Relaxed structures from a DFT study of Gd on Ga's site in Ga2O3 (C2/m)

They can include metastable forms and reference structures, such as a clean host or a free molecule. Learned potentials proposed many of the starting structures, and made any amorphous part.

A periodic cell (Ga31GdO48), relaxed in r2SCAN:
80
Lattice="7.5168 1.5199 -5.6385 -6.1282 7.5993 -0.0024 4.7396 7.5993 5.6432" pbc="T T T"
O 3.413 6.088 -5.3
Ga 5.266 3.095 -4.594
Ga 5.295 6.102 -4.608
O 7.112 3.283 -4.31
O 0.992 7.371 -4.297
Ga 2.111 5.98 -3.962
Gd 2.099 9.129 -3.969
O 4.877 7.643 -3.465
O 5.054 1.523 -3.45
O 4.859 4.611 -3.426
O 2.603 3.032 -2.221
O 2.574 6.086 -2.184
O 8.708 7.617 -2.2
O 2.572 12.154 -2.214
O 2.694 9.121 -1.963
Ga 5.424 4.569 -1.677
Ga -0.652 6.063 -1.69
Ga 5.381 7.608 -1.685
Ga -0.672 9.128 -1.66
Ga 5.382 10.633 -1.673
O 0.328 4.537 -1.376
O 6.417 6.098 -1.406
O 0.326 7.601 -1.393
O 6.403 9.119 -1.396
O 0.324 10.655 -1.408
O 6.406 12.146 -1.383
Ga 2.26 1.502 -1.122
Ga 8.33 6.077 -1.073
Ga 2.23 4.55 -1.048
Ga 2.219 7.587 -0.953
Ga 8.324 9.119 -1.034
Ga 2.214 10.658 -0.965
O -1.98 6.046 -0.386
O -1.988 9.166 -0.369
O 4.062 13.652 -0.371
O 4.102 4.556 -0.35
O 4.117 7.565 -0.303
O 10.232 9.121 -0.339
O 4.109 10.666 -0.301
O -3.93 7.6 0.143
O 2.04 3.046 0.347
O 8.157 7.599 0.328
O 2.036 6.074 0.37
O 2.026 9.124 0.448
O 8.15 10.623 0.365
O 2.021 12.16 0.352
Ga -2.158 7.602 0.974
Ga -2.219 10.639 1.048
Ga 3.882 15.151 1.042
Ga 3.927 6.067 1.062
Ga 3.91 9.117 1.076
Ga 3.923 12.147 1.066
O -0.322 4.65 1.39
O 5.825 6.056 1.367
O -0.294 7.631 1.373
O 5.813 9.095 1.371
O -0.316 10.639 1.382
O 5.826 12.098 1.396
Ga 6.809 7.576 1.608
Ga 0.703 3.159 1.653
Ga 0.711 6.131 1.677
Ga 0.69 9.143 1.717
Ga 6.817 10.593 1.666
Ga 0.693 12.148 1.656
O 3.559 4.555 2.221
O 3.551 7.585 2.218
O -2.623 9.094 2.181
O 3.559 10.631 2.238
O 3.496 13.638 2.216
O 1.248 15.2 3.33
O 1.163 12.143 3.421
O 1.17 9.121 3.474
Ga 4.031 7.594 3.978
Ga 4.043 10.623 4.008
Ga -2.084 12.169 3.998
O 5.061 9.1 4.267
O -1.068 13.691 4.262
Ga 0.877 13.691 4.513
Ga 0.793 10.65 4.602
O 2.67 10.668 5.273

A periodic cell (Ga31GdO48, charge +2), relaxed in r2SCAN:
80
Lattice="7.5168 1.5199 -5.6385 -6.1282 7.5993 -0.0024 4.7396 7.5993 5.6432" pbc="T T T"
O 3.39 6.084 -5.292
Ga 5.355 3.071 -4.587
Ga 5.232 6.118 -4.593
O 7.214 3.189 -4.306
O 1.361 7.8 -3.981
Ga 2.17 6.048 -3.915
Gd 2.827 9.707 -3.672
O 4.768 7.752 -3.455
O 4.992 1.528 -3.42
O 4.905 4.605 -3.434
O 1.471 8.406 -2.624
O 2.6 3.008 -2.237
O 8.787 7.612 -2.174
O 2.535 12.121 -2.238
O 2.513 5.977 -2.135
Ga 5.404 4.561 -1.673
Ga 5.411 7.605 -1.714
Ga -0.554 9.043 -1.686
Ga 5.5 10.623 -1.668
Ga -0.702 5.968 -1.629
O 0.293 4.457 -1.36
O 6.422 6.091 -1.408
O 6.451 9.092 -1.361
O 0.341 10.651 -1.407
O 6.457 12.142 -1.397
Ga 2.264 1.465 -1.188
Ga 8.343 6.133 -1.055
Ga 2.194 4.442 -1.026
O 0.116 7.456 -0.951
Ga 8.37 9.145 -1.039
Ga 2.061 7.398 -0.927
Ga 2.098 10.852 -0.78
O 3.996 7.64 -0.464
O 4.021 10.583 -0.494
O -2.052 6.003 -0.36
O -1.952 9.17 -0.39
O 4.089 4.544 -0.348
O 10.262 9.102 -0.325
O 4.124 13.684 -0.319
O -3.939 7.62 0.109
O 1.989 9.133 0.236
O 8.175 7.602 0.331
O 2.02 3.001 0.407
O 2.033 6.004 0.425
O 8.198 10.629 0.352
O 2.042 12.28 0.44
Ga -2.012 7.589 0.823
Ga 3.932 9.106 0.971
Ga -2.185 10.64 1.012
Ga 3.889 15.261 1.042
Ga 3.907 6.049 1.065
Ga 3.984 12.221 1.089
O 5.792 6.105 1.333
O 5.817 9.144 1.312
O 5.873 12.17 1.346
O -0.397 4.75 1.422
O -0.267 10.656 1.352
Ga 0.564 3.245 1.607
Ga 6.802 7.621 1.582
O -0.287 7.668 1.582
Ga 6.852 10.631 1.637
Ga 0.728 6.162 1.732
Ga 0.755 9.173 1.689
Ga 0.638 12.207 1.713
O 3.56 10.647 2.127
O 3.599 4.527 2.217
O 3.546 7.606 2.164
O -2.575 9.079 2.189
O 3.739 13.75 2.222
O 1.236 15.153 3.303
O 1.26 9.141 3.445
O 1.191 12.169 3.44
Ga 4.007 10.566 3.936
Ga 4.043 7.582 3.958
Ga -2.079 12.136 3.987
O 5.064 9.086 4.178
O -1.116 13.663 4.344
Ga 0.807 13.695 4.538
Ga 0.842 10.646 4.614
O 2.702 10.661 5.278

A periodic cell (Ga31GdO48, charge +4), relaxed in r2SCAN:
80
Lattice="7.5168 1.5199 -5.6385 -6.1282 7.5993 -0.0024 4.7396 7.5993 5.6432" pbc="T T T"
O 3.509 6.154 -5.202
Ga 5.107 3.008 -4.676
Ga 5.528 6.103 -4.706
O 0.799 8.273 -4.576
O 1.041 9.577 -4.343
Ga 2.957 5.106 -3.745
Gd 2.823 8.073 -3.718
O 4.747 1.585 -3.463
O 4.835 4.597 -3.422
O 5.069 7.616 -3.448
O 2.516 3.114 -2.305
O 2.646 6.143 -2.253
O 8.619 7.603 -2.213
O 2.619 12.16 -2.082
O 2.714 9.164 -1.945
Ga -0.66 9.167 -1.772
Ga -0.592 6.121 -1.732
Ga 5.336 10.696 -1.697
Ga 5.436 4.579 -1.622
Ga 5.418 7.628 -1.593
O 0.413 7.671 -1.597
O 0.351 10.679 -1.528
O 0.322 4.583 -1.364
O 6.353 9.187 -1.362
O 6.352 12.23 -1.423
O 6.394 6.095 -1.337
Ga 8.227 9.138 -1.157
Ga 2.234 1.509 -1.11
Ga 2.19 4.582 -1.03
Ga 8.284 6.103 -1.003
Ga 2.203 10.68 -0.93
Ga 2.18 7.66 -0.825
O -1.958 9.177 -0.452
O -1.889 6.068 -0.394
O 10.005 9.215 -0.433
O -1.996 3 -0.272
O 4.077 4.571 -0.347
O 4.077 7.569 -0.28
O 4.124 10.709 -0.265
O 4.045 13.79 -0.323
O -3.906 7.585 0.182
O 2.078 3.003 0.253
O 1.987 6.091 0.332
O 7.995 7.623 0.309
O 8.007 10.837 0.43
O 2.04 12.199 0.402
O 1.999 9.177 0.462
Ga -2.083 7.676 0.891
Ga -2.126 10.625 0.933
Ga 3.632 15.253 1.018
Ga 3.86 6.074 1.07
Ga 3.822 9.133 1.129
Ga 3.985 12.225 1.057
O -0.246 7.656 1.277
O -0.293 10.694 1.341
O -0.147 4.478 1.436
O 5.676 8.98 1.401
O 5.916 12.204 1.408
O 5.717 5.991 1.512
Ga 6.713 7.516 1.641
Ga 6.562 10.489 1.615
Ga 0.66 6.13 1.662
Ga 0.657 9.184 1.727
Ga 0.733 12.162 1.703
Ga 1.343 3.42 1.843
O -2.565 9.133 2.13
O 3.28 4.483 2.193
O 3.442 7.57 2.249
O 3.588 13.752 2.179
O 3.618 10.694 2.262
O 1.219 15.226 3.334
O 1.095 9.207 3.481
O 1.201 12.184 3.479
Ga 3.946 7.623 4.008
Ga 4.071 10.651 4.038
Ga -2.184 12.21 3.971
O -1.138 13.711 4.345
O 5.013 9.092 4.381
Ga 0.909 13.752 4.495
Ga 0.727 10.714 4.606

A periodic cell (Ga31GdO48, charge +1, atomic moments summing to 0.9 μB), relaxed in r2SCAN:
80
Lattice="7.5168 1.5199 -5.6385 -6.1282 7.5993 -0.0024 4.7396 7.5993 5.6432" pbc="T T T"
O 3.415 6.082 -5.302
Ga 5.245 3.084 -4.605
Ga 5.297 6.106 -4.613
O 7.109 3.3 -4.33
O 1.004 7.399 -4.307
Ga 2.114 5.984 -3.969
Gd 2.137 9.156 -3.945
O 4.867 7.639 -3.466
O 5.058 1.523 -3.448
O 4.879 4.602 -3.423
O 2.597 3.026 -2.226
O 2.575 6.082 -2.19
O 8.713 7.612 -2.199
O 2.571 12.148 -2.213
O 2.711 9.116 -1.945
Ga 5.433 4.562 -1.663
Ga -0.639 6.063 -1.681
Ga 5.377 7.601 -1.686
Ga -0.663 9.123 -1.655
Ga 5.376 10.624 -1.674
O 0.332 4.531 -1.368
O 6.418 6.094 -1.403
O 0.342 7.6 -1.393
O 6.398 9.112 -1.393
O 0.34 10.648 -1.426
O 6.405 12.137 -1.389
Ga 2.274 1.496 -1.124
Ga 8.326 6.077 -1.066
Ga 2.236 4.543 -1.048
Ga 8.313 9.114 -1.038
Ga 2.229 7.581 -0.941
Ga 2.218 10.655 -0.945
O 4.101 4.548 -0.352
O -1.977 6.045 -0.388
O -1.986 9.16 -0.373
O 4.063 13.654 -0.365
O 4.12 7.557 -0.296
O 10.228 9.119 -0.332
O 4.11 10.668 -0.295
O -3.93 7.592 0.139
O 2.041 3.039 0.347
O 8.154 7.598 0.327
O 2.04 6.068 0.371
O 8.14 10.622 0.363
O 2.023 12.161 0.36
O 2.032 9.121 0.457
Ga -2.152 7.599 0.972
Ga -2.218 10.631 1.049
Ga 3.874 15.157 1.034
Ga 3.927 6.06 1.063
Ga 3.913 9.113 1.077
Ga 3.923 12.145 1.068
O -0.323 4.655 1.389
O 5.818 6.05 1.376
O -0.294 7.631 1.375
O 5.807 9.094 1.385
O -0.317 10.634 1.375
O 5.824 12.108 1.389
Ga 6.8 7.573 1.597
Ga 0.717 3.183 1.656
Ga 0.714 6.136 1.679
Ga 0.69 9.142 1.721
Ga 6.804 10.597 1.659
Ga 0.686 12.143 1.655
O 3.551 4.549 2.221
O 3.555 7.58 2.229
O -2.64 9.084 2.179
O 3.566 10.629 2.247
O 3.521 13.649 2.219
O 1.233 15.193 3.325
O 1.166 12.14 3.421
O 1.176 9.117 3.477
Ga 4.025 7.584 3.987
Ga 4.038 10.623 4.017
Ga -2.095 12.153 3.996
O 5.054 9.094 4.316
O -1.075 13.676 4.291
Ga 0.884 13.685 4.515
Ga 0.789 10.643 4.602
O 2.668 10.664 5.28

A periodic cell (Ga31GdO48, charge +3, atomic moments summing to 0.9 μB), relaxed in r2SCAN:
80
Lattice="7.5168 1.5199 -5.6385 -6.1282 7.5993 -0.0024 4.7396 7.5993 5.6432" pbc="T T T"
O 3.454 6.085 -5.299
Ga 5.374 3.076 -4.635
Ga 5.286 6.094 -4.598
O 1.211 7.587 -4.451
O 7.247 3.088 -4.272
Ga 8.142 4.654 -3.985
Ga 2.15 6.002 -3.978
Gd 2.58 9.311 -3.61
O 4.982 1.54 -3.496
O 4.942 4.589 -3.435
O 4.796 7.706 -3.433
O 2.673 2.988 -2.21
O 2.563 6.027 -2.177
O 8.755 7.609 -2.194
O 1.241 8.23 -2.159
O 2.503 12.077 -2.182
Ga 5.405 4.632 -1.665
Ga -0.713 5.997 -1.702
Ga 5.51 7.633 -1.713
Ga -0.917 9.314 -1.73
Ga 5.443 10.644 -1.661
Ga 5.441 13.653 -1.634
O 0.325 4.528 -1.381
O 6.449 6.111 -1.364
O 6.483 9.151 -1.445
O 0.267 10.684 -1.366
O 6.454 12.142 -1.404
O 0.152 7.725 -1.327
Ga 2.182 1.481 -1.09
Ga 8.358 6.114 -1.05
Ga 2.225 4.473 -1.047
Ga 8.379 9.148 -1.05
Ga 2.357 7.405 -0.823
Ga 2.06 10.821 -0.754
O -1.961 6.082 -0.36
O 4.153 7.663 -0.41
O 10.252 9.121 -0.367
O 4.024 10.593 -0.43
O 4.097 13.643 -0.354
O 4.095 4.584 -0.325
O -2.047 9.175 -0.308
O -3.993 7.585 0.181
O 8.19 7.602 0.322
O 2.034 9.105 0.274
O 8.215 10.649 0.33
O 2.006 3.044 0.372
O 2.046 6.039 0.406
O 2.028 12.241 0.456
Ga -2.11 7.601 0.933
Ga 3.987 9.136 1.044
Ga 3.936 15.237 0.978
Ga 3.961 6.023 1.118
Ga -2.247 10.627 1.07
Ga 3.983 12.183 1.058
O -0.259 7.625 1.334
O 5.874 9.125 1.323
O -0.351 4.653 1.432
O 5.824 6.089 1.43
O -0.313 10.626 1.39
O 5.879 12.111 1.359
Ga 6.862 7.603 1.622
Ga 0.711 6.113 1.712
Ga 0.732 9.138 1.676
Ga 6.907 10.608 1.655
Ga 0.648 12.162 1.731
O 3.557 4.522 2.244
O 3.576 7.596 2.165
O -2.742 9.019 2.223
O 3.573 10.655 2.162
O 3.723 13.739 2.177
O 1.26 9.135 3.418
O 1.258 15.19 3.368
O 1.226 12.172 3.457
Ga 4.032 10.619 3.949
Ga 4.042 7.6 3.954
O 5.05 9.114 4.192
O -1.104 13.669 4.37
Ga 0.852 10.633 4.596
Ga 0.857 13.697 4.559
O 2.736 10.663 5.283

A periodic cell (Ga31GdO48), relaxed in r2SCAN:
80
Lattice="7.5168 1.5199 -5.6385 -6.1282 7.5993 -0.0024 4.7396 7.5993 5.6432" pbc="T T T"
O 3.416 6.061 -5.293
Ga 5.293 3.003 -4.613
Ga 5.322 5.995 -4.6
O 7.2 3.059 -4.281
O 1.063 7.571 -4.274
Ga 8.23 4.557 -3.975
Ga 2.092 6.071 -3.988
Ga 2.009 9.113 -4.003
O 4.94 1.5 -3.45
O 4.939 4.485 -3.441
O 4.834 7.286 -3.279
O 2.596 9.111 -2.251
O 2.551 3.042 -2.222
O 2.513 6.078 -2.209
O 8.727 7.578 -2.168
O 2.537 12.161 -2.198
Ga 5.446 4.529 -1.681
Ga -0.71 6.065 -1.674
Ga -0.725 9.125 -1.676
Ga 5.435 7.518 -1.576
O 6.387 9.121 -1.588
Ga 5.438 10.726 -1.582
O 0.291 4.551 -1.382
O 0.274 7.602 -1.389
O 0.319 10.615 -1.394
O 6.451 6.029 -1.312
O 6.45 12.217 -1.331
Ga 2.204 4.561 -1.068
Ga 2.192 7.601 -1.065
Ga 8.324 9.121 -1.071
Ga 2.224 10.634 -1.068
Ga 2.195 1.53 -1.044
Ga 8.343 6.061 -1.025
O 4.116 4.583 -0.371
O -2.048 5.956 -0.393
O 10.221 9.111 -0.354
O -2.053 9.247 -0.394
O 4.091 7.612 -0.328
O 4.102 10.653 -0.322
O 4.092 13.667 -0.35
O 2.02 3.067 0.333
O 2.081 6.06 0.315
O -4.238 7.601 0.28
O 8.149 7.613 0.337
O 2.081 9.15 0.303
O 8.135 10.615 0.328
O 2.04 12.152 0.361
Ga 3.942 6.114 1.032
Ga 3.938 9.132 1.046
Ga -2.199 10.727 1.022
Ga 3.91 15.185 1.035
Ga 3.909 12.159 1.066
Gd -2.173 7.596 1.276
O 5.852 9.115 1.304
O -0.276 4.574 1.402
O 5.838 6.104 1.389
O -0.006 7.606 1.368
O -0.279 10.636 1.386
O 5.815 12.154 1.383
Ga 0.84 6.031 1.683
Ga 6.855 7.609 1.682
Ga 0.838 9.181 1.675
Ga 6.824 10.644 1.659
Ga 0.7 12.176 1.657
O 3.551 4.632 2.193
O 3.537 7.624 2.201
O 3.541 10.632 2.212
O 3.532 13.679 2.2
O -2.686 9.436 2.351
O 1.173 12.161 3.424
O 1.206 15.207 3.442
O 1.209 9.145 3.462
Ga 4.032 7.605 3.973
Ga 4.032 10.64 3.981
Ga -2.106 12.18 3.963
O 5.036 9.125 4.213
O -1.098 13.686 4.239
Ga 0.829 10.661 4.599
Ga 0.81 13.673 4.591
O 2.707 10.61 5.295

A periodic cell (Ga31GdO48, charge +2), relaxed in r2SCAN:
80
Lattice="7.5168 1.5199 -5.6385 -6.1282 7.5993 -0.0024 4.7396 7.5993 5.6432" pbc="T T T"
Ga 5.33 2.993 -4.658
Ga 5.348 5.937 -4.73
O 3.65 8.265 -4.364
O 7.31 2.958 -4.317
O 1.017 7.573 -4.194
Ga 8.221 4.536 -3.996
Ga 2.112 6.096 -4.012
Ga 1.974 9.04 -3.73
O 4.924 1.513 -3.488
O 4.993 4.522 -3.491
O 4.681 7.545 -3.502
O 2.579 3.224 -2.347
O 2.492 6.192 -2.203
O 2.537 12.174 -2.218
O 8.777 7.552 -2.118
O 2.506 9.115 -2.032
Ga -0.684 6.046 -1.773
Ga -0.694 9.223 -1.765
Ga 5.411 4.597 -1.706
Ga 5.352 10.705 -1.724
Ga 5.35 7.661 -1.58
O 6.368 6.159 -1.483
O 6.367 9.159 -1.479
O 0.316 4.572 -1.408
O 0.313 10.698 -1.427
O 6.411 12.167 -1.425
Ga 2.205 1.77 -1.279
O 0.087 7.638 -1.166
Ga 2.218 4.656 -1.083
Ga 8.311 9.096 -1.062
Ga 8.298 6.07 -1.033
Ga 2.203 10.687 -0.997
Ga 2.114 7.619 -0.915
O -2.119 9.411 -0.567
O -2.069 5.842 -0.503
O 4.112 4.642 -0.363
O 10.242 9.096 -0.353
O 4.081 13.672 -0.35
O 4.065 7.632 -0.296
O 4.099 10.665 -0.347
O 2.003 3.1 0.285
O 2.066 6.082 0.346
O 8.157 10.599 0.308
O 1.998 12.177 0.321
O 8.16 13.54 0.293
O 8.123 7.606 0.357
O 2.065 9.167 0.398
Gd -1.856 7.704 0.784
Ga -2.256 10.76 1.033
Ga 3.912 12.183 1.017
Ga 3.895 15.188 0.981
Ga 3.967 6.137 1.058
Ga 3.953 9.148 1.065
O -0.322 10.562 1.326
O 5.807 12.214 1.33
O -0.299 4.581 1.388
O 5.863 6.1 1.418
O 5.862 9.114 1.419
Ga 6.793 10.694 1.543
O 0.031 7.566 1.63
Ga 0.64 12.113 1.591
Ga 6.878 7.603 1.744
Ga 0.879 5.975 1.754
Ga 0.856 9.18 1.763
O 3.558 4.645 2.212
O 3.586 7.625 2.236
O -2.692 9.266 2.166
O 3.571 10.668 2.189
O 3.47 13.697 2.164
O 1.16 12.029 3.341
O 1.279 9.112 3.506
O 1.146 15.203 3.604
Ga 4.055 10.652 3.947
Ga 4.075 7.607 4.002
Ga -2.103 12.177 3.991
O 5.08 9.142 4.262
O -1.056 13.679 4.363
Ga 0.833 13.469 4.474
Ga 0.785 10.571 4.589
O 2.753 10.563 5.267

A periodic cell (Ga63GdO96), relaxed in r2SCAN:
160
Lattice="0 -12.1589 0 10.8679 0 5.6456 -2.7772 -6.0795 11.2817" pbc="T T T"
O -0.317 -10.611 1.382
O -0.287 -7.595 1.382
O -0.287 -4.564 1.38
O -0.319 -1.546 1.382
Ga 0.621 -12.159 1.645
Ga 0.719 -9.112 1.669
Ga 0.719 -6.08 1.663
Ga 0.717 -3.046 1.668
O 3.579 -7.553 2.207
O 3.58 -4.606 2.21
O 3.457 -10.347 2.358
O 3.459 -1.813 2.36
O 1.208 -12.16 3.404
O 1.182 -6.081 3.44
O 1.144 -9.113 3.452
O 1.142 -3.047 3.451
Ga 4.048 -7.585 3.976
Ga 4.051 -4.574 3.98
O 5.012 -12.158 4.092
Ga 4.048 -10.562 4.072
Ga 4.047 -1.595 4.074
O 5.077 -9.075 4.327
O 5.059 -6.08 4.278
O 5.076 -3.083 4.332
Ga 0.822 -13.678 4.587
Ga 6.953 -12.159 4.585
Ga 0.82 -10.643 4.586
Ga 6.973 -9.097 4.615
Ga 0.817 -7.597 4.601
Ga 6.963 -6.081 4.604
Ga 0.821 -4.563 4.599
Ga 6.972 -3.064 4.618
O 2.7 -13.677 5.331
O 8.843 -12.16 5.297
O 2.697 -10.642 5.327
O 8.842 -9.113 5.302
O 2.712 -7.605 5.284
O 8.842 -6.082 5.297
O 2.712 -4.553 5.286
O 8.841 -3.05 5.302
O 0.647 -12.159 5.983
O 6.761 -10.653 5.989
O 0.65 -9.122 5.997
O 6.794 -7.594 6.006
O 0.661 -6.079 5.994
O 6.793 -4.569 6.008
O 0.651 -3.035 5.997
O 6.762 -1.507 5.989
Ga 2.519 -12.161 6.711
Ga 8.653 -10.636 6.688
Ga 2.526 -9.118 6.702
Ga 8.678 -7.598 6.7
Ga 2.545 -6.08 6.684
Ga 8.678 -4.567 6.699
Ga 2.527 -3.043 6.704
Ga 8.652 -1.524 6.688
O -1.685 -13.673 7.004
O 4.449 -12.157 6.97
O -1.686 -10.64 7.004
O 4.44 -9.121 7.031
O -1.662 -7.59 7.014
O 4.449 -6.077 7.014
O -1.662 -4.563 7.013
O 4.44 -3.034 7.034
Ga -0.686 -15.188 7.297
Ga 5.442 -13.674 7.311
Ga -0.689 -12.156 7.295
Ga 5.441 -10.638 7.311
Ga -0.687 -9.124 7.296
Ga 5.446 -7.597 7.297
Ga -0.657 -6.076 7.316
Ga 5.446 -4.556 7.299
O 8.303 -12.16 7.845
O 8.291 -9.121 7.849
O 2.179 -7.598 7.844
O 2.177 -4.563 7.844
O 8.292 -3.043 7.848
O 2.171 -13.679 7.865
O 2.17 -10.642 7.863
O 8.311 -6.083 7.852
O -0.229 -15.182 9.066
O 5.932 -13.67 9.073
O -0.212 -12.159 9.066
O 5.932 -10.648 9.073
O -0.229 -9.135 9.066
O 5.924 -7.596 9.068
O -0.181 -6.079 9.085
O 5.928 -4.564 9.069
Ga 2.669 -13.685 9.628
Ga 8.773 -12.164 9.619
Ga 2.669 -10.641 9.626
Ga 8.801 -9.13 9.611
Ga 2.657 -7.619 9.618
Ga 8.791 -6.083 9.619
Ga 2.656 -4.545 9.617
Ga 8.803 -3.038 9.61
O 3.675 -15.196 9.907
O 9.787 -13.669 9.902
O 3.666 -12.162 9.896
O 9.785 -10.656 9.9
O 3.674 -9.128 9.909
O 9.78 -7.603 9.914
O 3.638 -6.082 9.914
O 9.781 -4.564 9.913
Ga -0.585 -16.705 10.229
Ga 5.587 -15.195 10.222
Ga -0.584 -13.672 10.227
Ga 5.568 -12.16 10.241
Ga -0.584 -10.645 10.226
Ga 5.586 -9.123 10.222
Ga -0.582 -7.613 10.226
Ga 5.564 -6.08 10.23
O 1.307 -16.596 10.89
O 7.475 -15.184 10.919
O 1.325 -13.657 10.924
O 7.448 -12.16 10.928
O 1.326 -10.662 10.924
O 7.474 -9.135 10.92
O 1.307 -7.722 10.889
O 7.462 -6.08 10.923
O -0.75 -15.173 11.624
O 5.398 -13.68 11.63
O -0.743 -12.158 11.619
O 5.399 -10.638 11.629
O -0.75 -9.146 11.625
O 5.45 -7.629 11.605
O -0.88 -6.081 11.569
O 5.452 -4.532 11.604
Ga 1.161 -15.124 12.315
Ga 7.28 -13.679 12.323
Ga 1.161 -12.158 12.313
Ga 7.28 -10.641 12.323
Ga 1.159 -9.194 12.318
Ga 7.315 -7.6 12.311
Ga 7.315 -4.559 12.311
Gd 1.184 -6.08 12.55
O 3.089 -15.21 12.682
O 3.079 -12.157 12.651
O 3.088 -9.107 12.683
O 3.346 -6.08 12.675
Ga 4.077 -10.643 12.949
Ga 4.202 -16.665 12.969
Ga 4.075 -13.672 12.95
Ga 4.203 -7.653 12.971
O 6.911 -15.204 13.475
O 6.912 -12.16 13.479
O 6.91 -9.115 13.474
O 6.916 -6.08 13.473
O 4.56 -13.672 14.722
O 4.555 -10.647 14.722
O 4.575 -16.696 14.758
O 4.575 -7.623 14.76
Ga 7.38 -15.197 15.253
Ga 7.379 -12.163 15.254
Ga 7.379 -9.128 15.253
Ga 7.39 -6.084 15.255
O 8.377 -16.712 15.522
O 8.376 -13.678 15.537
O 8.376 -10.645 15.537
O 8.377 -7.612 15.524

A periodic cell (Ga31GdO48), relaxed in HSE06:
80
Lattice="7.5168 1.5199 -5.6385 -6.1282 7.5993 -0.0024 4.7396 7.5993 5.6432" pbc="T T T"
O 3.417 6.059 -5.284
Ga 5.3 3.003 -4.612
Ga 5.325 5.991 -4.597
O 7.206 3.056 -4.278
O 1.066 7.567 -4.274
Ga 8.225 4.554 -3.976
Ga 2.088 6.068 -3.986
Ga 2 9.109 -4.008
O 4.965 1.497 -3.453
O 4.964 4.485 -3.439
O 4.856 7.3 -3.29
O 2.572 9.104 -2.253
O 2.528 3.05 -2.221
O 2.496 6.076 -2.205
O 8.708 7.579 -2.162
O 2.524 12.157 -2.198
Ga 5.454 4.531 -1.678
Ga -0.71 6.064 -1.678
Ga -0.717 9.128 -1.68
Ga 5.436 7.52 -1.58
O 6.377 9.12 -1.563
Ga 5.436 10.721 -1.588
O 0.284 4.556 -1.378
O 0.259 7.6 -1.371
O 0.314 10.616 -1.39
O 6.447 6.033 -1.312
O 6.442 12.21 -1.327
Ga 2.184 1.538 -1.053
Ga 2.198 4.561 -1.059
Ga 2.185 7.598 -1.066
Ga 8.323 9.121 -1.063
Ga 2.218 10.63 -1.071
Ga 8.342 6.058 -1.024
O 4.117 4.582 -0.377
O -2.055 5.953 -0.408
O 10.223 9.114 -0.361
O -2.058 9.25 -0.412
O 4.093 13.667 -0.363
O 4.089 7.609 -0.335
O 4.099 10.65 -0.332
O 2.021 3.068 0.344
O 2.084 6.061 0.328
O -4.239 7.601 0.281
O 8.151 7.613 0.348
O 2.086 9.15 0.31
O 8.14 10.613 0.341
O 2.044 12.152 0.366
Ga 3.949 6.12 1.034
Ga 3.943 9.131 1.048
Ga -2.195 10.733 1.019
Ga 3.912 15.18 1.031
Ga 3.915 12.157 1.06
Gd -2.166 7.598 1.257
O 5.854 9.117 1.317
O -0.267 4.575 1.399
O 5.848 6.103 1.384
O -0.003 7.604 1.387
O -0.268 10.631 1.377
O 5.823 12.153 1.38
Ga 0.839 6.03 1.689
Ga 6.849 7.612 1.678
Ga 0.837 9.178 1.677
Ga 6.822 10.643 1.657
Ga 0.696 12.172 1.651
O 3.579 4.635 2.191
O 3.557 7.627 2.204
O 3.558 10.635 2.209
O 3.555 13.674 2.195
O -2.661 9.424 2.338
O 1.148 12.16 3.422
O 1.185 15.212 3.439
O 1.188 9.145 3.466
Ga 4.041 7.609 3.974
Ga 4.032 10.647 3.979
Ga -2.094 12.178 3.962
O 5.023 9.133 4.226
O -1.105 13.687 4.241
Ga 0.819 10.661 4.601
Ga 0.801 13.674 4.582
O 2.703 10.616 5.289

A periodic cell (Ga31GdO48, charge +1, net moment 1 μB), relaxed in HSE06:
80
Lattice="7.5168 1.5199 -5.6385 -6.1282 7.5993 -0.0024 4.7396 7.5993 5.6432" pbc="T T T"
O 3.409 6.054 -5.282
Ga 5.297 2.999 -4.613
Ga 5.305 5.978 -4.59
O 7.196 3.058 -4.276
O 1.043 7.567 -4.21
Ga 8.218 4.553 -3.978
Ga 2.084 6.069 -3.988
Ga 1.979 9.112 -4.004
O 4.978 1.48 -3.432
O 4.956 4.472 -3.434
O 4.838 7.276 -3.273
O 2.536 3.05 -2.223
O 2.455 6.094 -2.195
O 8.673 7.603 -2.202
O 2.553 9.097 -2.245
O 2.522 12.158 -2.201
Ga 5.46 4.535 -1.676
Ga -0.768 6.01 -1.658
O 6.385 9.127 -1.674
Ga -0.775 9.177 -1.661
Ga 5.469 7.513 -1.584
Ga 5.437 10.731 -1.588
O 0.28 4.551 -1.363
O 0.315 10.611 -1.379
O 6.462 6.025 -1.306
O 6.448 12.211 -1.326
O 0.219 7.598 -1.168
Ga 2.173 1.541 -1.052
Ga 2.204 4.558 -1.062
Ga 8.327 9.123 -1.065
Ga 2.229 10.639 -1.07
Ga 8.349 6.06 -1.033
Ga 2.295 7.602 -1.043
O 4.12 4.584 -0.378
O -2.079 5.956 -0.383
O 10.22 9.111 -0.36
O -2.081 9.244 -0.387
O 4.089 13.679 -0.362
O 4.134 7.613 -0.327
O 4.108 10.649 -0.331
O 2.015 3.079 0.342
O 2.114 6.07 0.325
O -4.247 7.6 0.3
O 8.152 7.617 0.335
O 2.115 9.147 0.306
O 8.142 10.602 0.325
O 2.056 12.153 0.371
Ga 3.974 6.119 1.048
Ga -2.206 10.745 1.028
Ga 3.908 15.179 1.019
O 0.014 7.605 1.124
Ga 3.969 9.141 1.064
Ga 3.919 12.156 1.065
Gd -2.228 7.595 1.298
O 5.875 9.121 1.296
O -0.278 4.576 1.392
O 5.861 6.106 1.396
O -0.269 10.637 1.369
O 5.821 12.155 1.383
Ga 0.851 9.206 1.638
Ga 0.854 6.003 1.65
Ga 6.86 7.616 1.685
Ga 6.83 10.651 1.654
Ga 0.705 12.176 1.652
O 3.577 4.644 2.199
O 3.572 7.631 2.204
O 3.562 10.637 2.216
O 3.567 13.687 2.216
O -2.674 9.442 2.343
O 1.158 9.122 3.424
O 1.158 12.159 3.423
O 1.185 15.211 3.449
Ga 4.042 7.605 3.975
Ga 4.033 10.636 3.987
Ga -2.09 12.176 3.967
O 5.025 9.127 4.23
O -1.111 13.686 4.271
Ga 0.82 10.657 4.588
Ga 0.789 13.669 4.583
O 2.691 10.606 5.282
